Ta2TiNbO8 (Imm2)

This crystal was modelled from Ta2TiVO8 (Imm2; itself made from TiTaO4 by substitution) by replacing V by Nb.

How was it computed?
The geometry is from PBE (VASP, 520 eV cutoff) under symmetry constraints. Values from the machine-learned potential PET-OMat-S follow a separate relaxation.

Computing times, on virtual CPUs of a shared server
Method | k-points | One run
PBE (VASP) | 6×6×6 | 2.5 min on 8 CPUs
PET-OMat-S | n/a | under 1 s on 1 CPU
One run is the wall time to compute the 12-atom cell from scratch, at fixed geometry with those k-points, plus any analysis of its bands, orbitals and charges, which differs between methods.

The density of states is a broadened average over interpolated bands, and can be 20% or more from the value at the Fermi level itself. PBE often misses the gap of magnetic compounds like this one. The spins were started parallel, and another order may lie lower.

Where are the atoms?
The crystal is orthorhombic (Imm2). Its primitive cell in extended XYZ format, in Å:
12
Lattice="-3.4526 3.4138 2.9932 3.4526 -3.4138 2.9932 3.4526 3.4138 -2.9932" pbc="T T T"
O 3.453 1.379 1.472
O 0 4.794 1.521
O 2.003 3.414 -0.034
O 5.483 0 0.034
O 1.423 0 0.034
O 1.45 0 2.959
O 0 2.033 1.521
O 3.453 -1.379 1.472
Ti 3.453 0 2.985
Nb 0 0 4.44
Ta 0 0 1.549
Ta 3.453 0 0.006

What does the calculation predict?
Property | Method and value
Formation energy (eV/atom) | PBE gives −2.722
Spin moment per atom (μB) | PBE gives 0.12
Volume per atom (Å³) | PBE gives 11.76, PET-OMat-S gives 11.83
Bulk modulus (GPa) | PET-OMat-S gives 220
Density of states within 0.4 eV of E_F (states/eV per atom) | PBE gives 0.49

It has no band gap in PBE, and the states at the Fermi level are mainly Ti d, Nb d and Ta d.

What is known of its stability?
At 0 K, PET-OMat-S finds no imaginary vibration at the zone centre.